Magnetic moments of CsFeW2O8 (P-3c1)

The starting structure is that of KFeMo2O8 (P-3c1), with K replaced by Cs, and Mo replaced by W.

Method
VASP relaxed the atoms and the lattice in PBE+U, with PBE PAW potentials (O, Fe_pv, Cs_sv, W_sv), a 520 eV cutoff, Gaussian smearing of 0.05 eV, U = 5.3 eV on Fe d, U = 6.2 eV on W d and 5×5×2 k-points along the computed cell's own vectors. r2SCAN was run once at that geometry, with no U, from the same starting spins. The spins are collinear and spin–orbit coupling is left out, so no moment has an orbital part. An atom's moment is the part within a sphere round it, so the atoms' moments needn't add up to the cell's. In a test, such moments on V to Ni lay typically 0.2 to 0.4 μB from measured ordered moments. In a test, a search of spin orders like the one below ended with antiparallel spins for three in four known antiferromagnets, and with parallel ones for seven in eight ferromagnets.

Computing times, on virtual CPUs of a shared server
Method | k-points | Work | Runs | Total CPU time
PBE+U (VASP) | 5×5×2 | 1 cell of 24 atoms, relaxed | 4 | 2.3 h
r2SCAN (VASP) | 5×5×2 | 1 cell of 24 atoms, fixed geometry | 1 | 70 min
A total includes any relaxation, mostly from another method's geometry, and further runs for band edges, spin states, other properties or references, whose cells and meshes can differ.

The PBE+U formation energy is against the pure elements, each relaxed by the same method but with no U on Fe or W. It includes the fitted corrections of Wang et al. (2021) that the Materials Project uses: −0.687 eV for each O, −2.256 eV for each Fe and −4.438 eV for each W. In a test on known compounds, such values lay typically 0.05 eV per atom from measured enthalpies, and over 0.18 in one case of ten. It doesn't show whether the crystal is stable against other compounds.

Structure
The crystal is trigonal (P-3c1). Its 24-atom cell in fractional coordinates:
a, b, c = 5.82, 5.82, 16.803 Å; α, β, γ = 90°, 90°, 120°
O 0.6667 0.3333 0.7908
O 0.6667 0.3333 0.2908
O 0.3333 0.6667 0.7092
O 0.3333 0.6667 0.2092
O 0.1424 0.8202 0.5705
O 0.8576 0.1798 0.4295
O 0.3223 0.1424 0.4295
O 0.6777 0.8576 0.5705
O 0.6777 0.8202 0.0705
O 0.8576 0.6777 0.9295
O 0.1798 0.8576 0.0705
O 0.1424 0.3223 0.0705
O 0.3223 0.1798 0.9295
O 0.8202 0.1424 0.9295
O 0.1798 0.3223 0.5705
O 0.8202 0.6777 0.4295
Fe 0 0 0.5
Fe 0 0 0
Cs 0 0 0.75
Cs 0 0 0.25
W 0.6667 0.3333 0.8967
W 0.3333 0.6667 0.6033
W 0.6667 0.3333 0.3967
W 0.3333 0.6667 0.1033

Spin moments in μB, in the same order of atoms:
PBE+U: 0.01 0.01 0.01 0.01 0.06 0.06 0.06 0.06 0.06 0.06 0.06 0.06 0.06 0.06 0.06 0.06 4.38 4.38 0.00 0.00 0.07 0.07 0.07 0.07
r2SCAN: 0.02 0.02 0.02 0.02 0.09 0.09 0.09 0.09 0.09 0.09 0.09 0.09 0.09 0.09 0.09 0.09 4.20 4.20 0.00 0.00 0.06 0.06 0.06 0.06

Results
Property | Method and value
Net spin moment of the 24-atom cell | PBE+U gives 10.00 μB, r2SCAN gives 10.00 μB
Formation energy | PBE+U gives −2.098 eV/atom
Volume | PBE+U gives 20.54 Å³ per atom

In PBE+U the state given has parallel spins, and a gap at the computed k-points. Its spins started with sizes of 5 μB on Fe and 0.6 μB on W. The crystal was first relaxed from a start with parallel spins, and one other pattern of signs was then tried at that geometry. The first state is the one given. The other had antiparallel spins that cancel, and lay within 1 meV per atom of Fe of it, above or below. So small a difference leaves the true order open. The relaxation kept the symmetry of the atoms and their starting spins. Any distortions of under 0.02 Å were then averaged out.